Relaxed structures: ZrP

In ZrP, one P atom in 16 (site 1 of 2) was replaced by B, S or Sb. All runs used one cell of 32 atoms, in which the atoms and the lattice relaxed.

ZrP (P63/mmc), relaxed in r2SCAN (VASP):
{"group": "P6_3/mmc", "cell": {"a": 3.71, "c": 12.556}, "sites": [["P", "2a", 0, 0, 0], ["P", "2d", "1/3", "2/3", 0.75], ["Zr", "4f", "1/3", "2/3", 0.116]]}

B substituting for P (site 1 of 2) in ZrP (P63/mmc), 1 in 16, relaxed in r2SCAN (VASP):
{"group": "P-3m1", "cell": {"a": 7.382, "c": 12.542}, "sites": [["B", "1a", 0, 0, 0], ["P", "1b", 0, 0, 0.5], ["P", "2d", "1/3", "2/3", 0.7539], ["P", "3e", 0, 0.5, 0], ["P", "3f", 0, 0.5, 0.5], ["P", "6i", 0.1662, 0.3325, 0.2495], ["Zr", "2d", "1/3", "2/3", 0.116], ["Zr", "2d", "1/3", "2/3", 0.3836], ["Zr", "6i", 0.1582, 0.3164, 0.8875], ["Zr", "6i", 0.1677, 0.3354, 0.6176]]}

B substituting for P (site 1 of 2) in ZrP (P63/mmc), 1 in 16, relaxed in PBEsol (VASP):
{"group": "P-3m1", "cell": {"a": 7.289, "c": 12.473}, "sites": [["B", "1a", 0, 0, 0], ["P", "1b", 0, 0, 0.5], ["P", "2d", "1/3", "2/3", 0.7545], ["P", "3e", 0, 0.5, 0], ["P", "3f", 0, 0.5, 0.5], ["P", "6i", 0.1662, 0.3325, 0.2494], ["Zr", "2d", "1/3", "2/3", 0.1159], ["Zr", "2d", "1/3", "2/3", 0.3836], ["Zr", "6i", 0.1588, 0.3177, 0.8875], ["Zr", "6i", 0.1675, 0.3351, 0.6173]]}

S substituting for P (site 1 of 2) in ZrP (P63/mmc), 1 in 16, relaxed in r2SCAN (VASP):
{"group": "P-3m1", "cell": {"a": 7.418, "c": 12.522}, "sites": [["P", "1b", 0, 0, 0.5], ["P", "2d", "1/3", "2/3", 0.7508], ["P", "3e", 0, 0.5, 0], ["P", "3f", 0, 0.5, 0.5], ["P", "6i", 0.1664, 0.3329, 0.2494], ["S", "1a", 0, 0, 0], ["Zr", "2d", "1/3", "2/3", 0.1156], ["Zr", "2d", "1/3", "2/3", 0.3838], ["Zr", "6i", 0.1665, 0.3331, 0.6161], ["Zr", "6i", 0.1684, 0.3369, 0.8844]]}

S substituting for P (site 1 of 2) in ZrP (P63/mmc), 1 in 16, relaxed in PBEsol (VASP):
{"group": "P-3m1", "cell": {"a": 7.326, "c": 12.453}, "sites": [["P", "1b", 0, 0, 0.5], ["P", "2d", "1/3", "2/3", 0.7511], ["P", "3e", 0, 0.5, 0], ["P", "3f", 0, 0.5, 0.5], ["P", "6i", 0.1665, 0.3331, 0.2496], ["S", "1a", 0, 0, 0], ["Zr", "2d", "1/3", "2/3", 0.1154], ["Zr", "2d", "1/3", "2/3", 0.384], ["Zr", "6i", 0.1667, 0.3334, 0.616], ["Zr", "6i", 0.167, 0.334, 0.8849]]}

Sb substituting for P (site 1 of 2) in ZrP (P63/mmc), 1 in 16, relaxed in r2SCAN (VASP):
{"group": "P-3m1", "cell": {"a": 7.486, "c": 12.613}, "sites": [["P", "1b", 0, 0, 0.5], ["P", "2d", "1/3", "2/3", 0.7421], ["P", "3e", 0, 0.5, 0], ["P", "3f", 0, 0.5, 0.5], ["P", "6i", 0.1671, 0.3342, 0.2509], ["Sb", "1a", 0, 0, 0], ["Zr", "2d", "1/3", "2/3", 0.1173], ["Zr", "2d", "1/3", "2/3", 0.3846], ["Zr", "6i", 0.1652, 0.3304, 0.6143], ["Zr", "6i", 0.1787, 0.3574, 0.8776]]}

Sb substituting for P (site 1 of 2) in ZrP (P63/mmc), 1 in 16, relaxed in PBEsol (VASP):
{"group": "P-3m1", "cell": {"a": 7.395, "c": 12.534}, "sites": [["P", "1b", 0, 0, 0.5], ["P", "2d", "1/3", "2/3", 0.7417], ["P", "3e", 0, 0.5, 0], ["P", "3f", 0, 0.5, 0.5], ["P", "6i", 0.1669, 0.3337, 0.2507], ["Sb", "1a", 0, 0, 0], ["Zr", "2d", "1/3", "2/3", 0.117], ["Zr", "2d", "1/3", "2/3", 0.3849], ["Zr", "6i", 0.1653, 0.3305, 0.614], ["Zr", "6i", 0.1786, 0.3572, 0.8777]]}
